Relaxed structures: Ge3SiO8

In Ge3SiO8, one Ge atom in 9 (site 1 of 3) was replaced by Ga or Bi. All runs used one cell of 36 atoms, in which the atoms and the lattice relaxed.

Ga substituting for Ge (site 1 of 3) in Ge3SiO8 (Pmmm), 1 in 9, spin-polarized, relaxed in r2SCAN (VASP):
{"group": "Pmmm", "cell": {"a": 6.178, "b": 6.192, "c": 8.496}, "sites": [["Ga", "1f", 0.5, 0.5, 0], ["Ge", "1d", 0.5, 0, 0.5], ["Ge", "1g", 0, 0.5, 0.5], ["Ge", "2r", 0, 0.5, 0.1648], ["Ge", "2s", 0.5, 0, 0.168], ["Ge", "2t", 0.5, 0.5, 0.332], ["O", "2i", 0.2965, 0, 0], ["O", "2k", 0.1913, 0.5, 0], ["O", "2n", 0, 0.1847, 0.5], ["O", "2p", 0.5, 0.3047, 0.5], ["O", "4u", 0, 0.1837, 0.1672], ["O", "4v", 0.5, 0.2985, 0.1732], ["O", "4w", 0.2948, 0, 0.3353], ["O", "4x", 0.1935, 0.5, 0.3334], ["Si", "1a", 0, 0, 0], ["Si", "2q", 0, 0, 0.3335]]}

Ga substituting for Ge (site 1 of 3) in Ge3SiO8 (Pmmm), 1 in 9, spin-polarized, relaxed in PBE (VASP):
{"group": "Pmmm", "cell": {"a": 6.266, "b": 6.282, "c": 8.584}, "sites": [["Ga", "1f", 0.5, 0.5, 0], ["Ge", "1d", 0.5, 0, 0.5], ["Ge", "1g", 0, 0.5, 0.5], ["Ge", "2r", 0, 0.5, 0.1647], ["Ge", "2s", 0.5, 0, 0.1681], ["Ge", "2t", 0.5, 0.5, 0.332], ["O", "2i", 0.2971, 0, 0], ["O", "2k", 0.1908, 0.5, 0], ["O", "2n", 0, 0.1831, 0.5], ["O", "2p", 0.5, 0.3057, 0.5], ["O", "4u", 0, 0.1822, 0.1671], ["O", "4v", 0.5, 0.2994, 0.173], ["O", "4w", 0.2953, 0, 0.3353], ["O", "4x", 0.1926, 0.5, "1/3"], ["Si", "1a", 0, 0, 0], ["Si", "2q", 0, 0, 0.3335]]}

Bi substituting for Ge (site 1 of 3) in Ge3SiO8 (Pmmm), 1 in 9, spin-polarized, relaxed in r2SCAN (VASP):
{"group": "Pmmm", "cell": {"a": 6.257, "b": 6.277, "c": 8.66}, "sites": [["Bi", "1b", 0.5, 0, 0], ["Ge", "1c", 0, 0, 0.5], ["Ge", "1h", 0.5, 0.5, 0.5], ["Ge", "2q", 0, 0, 0.1735], ["Ge", "2s", 0.5, 0, 0.3419], ["Ge", "2t", 0.5, 0.5, 0.1725], ["O", "2j", 0.3052, 0, 0.5], ["O", "2l", 0.1849, 0.5, 0.5], ["O", "2m", 0, 0.1974, 0], ["O", "2o", 0.5, 0.3262, 0], ["O", "4u", 0, 0.2051, 0.3379], ["O", "4v", 0.5, 0.3069, 0.3354], ["O", "4w", 0.2918, 0, 0.1925], ["O", "4x", 0.1832, 0.5, 0.1676], ["Si", "1e", 0, 0.5, 0], ["Si", "2r", 0, 0.5, 0.3356]]}

Bi substituting for Ge (site 1 of 3) in Ge3SiO8 (Pmmm), 1 in 9, spin-polarized, relaxed in PBE (VASP):
{"group": "Pmmm", "cell": {"a": 6.362, "b": 6.372, "c": 8.738}, "sites": [["Bi", "1b", 0.5, 0, 0], ["Ge", "1c", 0, 0, 0.5], ["Ge", "1h", 0.5, 0.5, 0.5], ["Ge", "2q", 0, 0, 0.1733], ["Ge", "2s", 0.5, 0, 0.3417], ["Ge", "2t", 0.5, 0.5, 0.1725], ["O", "2j", 0.3065, 0, 0.5], ["O", "2l", 0.1829, 0.5, 0.5], ["O", "2m", 0, 0.1968, 0], ["O", "2o", 0.5, 0.3257, 0], ["O", "4u", 0, 0.204, 0.3377], ["O", "4v", 0.5, 0.3079, 0.3352], ["O", "4w", 0.293, 0, 0.1913], ["O", "4x", 0.1814, 0.5, 0.1676], ["Si", "1e", 0, 0.5, 0], ["Si", "2r", 0, 0.5, 0.3355]]}
